Monoclinic ZrNb2Si3Ge3 from first principles

ZrNb2Si3Ge3 was built from TiNb2Ge6 (C222) by replacing 50% of the Ge by Si in an ordered pattern, then replacing Ti by Zr.

The geometry is from r2SCAN (500 eV cutoff) under symmetry constraints. Values from the hybrid HSE06, PBEsol and the machine-learned potential SevenNet-l3i5 follow a separate relaxation.

Computing times, on virtual CPUs of a shared AMD EPYC server
Method | k-points | One run
r2SCAN | 8×8×5 | 1.9 min on 1 CPU
PBEsol | 8×8×5 | 62 s on 1 CPU
r2SCAN+SOC | 8×8×5 | 2.4 min on 2 CPUs
HSE06 | 8×8×5 | 98 s on 6 CPUs
SevenNet-l3i5 | n/a | under 1 s on 1 CPU
One run is the wall time to compute the 9-atom cell from scratch, at fixed geometry with those k-points, plus any analysis of its bands, orbitals and charges, which differs between methods.

HSE06 tends to make a metal's bands too wide and its moments too large, so a GGA is often nearer to measurement. The density of states is a broadened average over interpolated bands, and can be 20% or more from the value at the Fermi level itself.

{"space_group": "C2 (No. 5)", "abc_angstrom": [4.967, 8.538, 6.775], "angles": [90, 90.01, 90], "sites": [["Zr", "2a", 0, 0.0017, 0], ["Si", "2a", 0, 0.3423, 0], ["Ge", "2a", 0, 0.6575, 0], ["Si", "4c", 0.2582, 0.0831, 0.3391], ["Ge", "4c", 0.2434, 0.4169, 0.3372], ["Nb", "4c", 0.2465, 0.2492, 0.6679]]}

Property | Method and value
Formation energy (eV/atom) | r2SCAN gives −0.442, HSE06 gives −0.520, PBEsol gives −0.569, SevenNet-l3i5 gives −0.459
Volume per atom (Å³) | r2SCAN gives 15.96, HSE06 gives 15.79, PBEsol gives 15.67, SevenNet-l3i5 gives 16.16
Bulk modulus (GPa) | SevenNet-l3i5 gives 127
Density of states at E_F (states/eV per atom) | r2SCAN gives 0.22, HSE06 gives 0.19, PBEsol gives 0.24

It has no band gap in r2SCAN. It has none in HSE06 either.

At 0 K, SevenNet-l3i5 finds no imaginary vibration in a supercell of 72 atoms.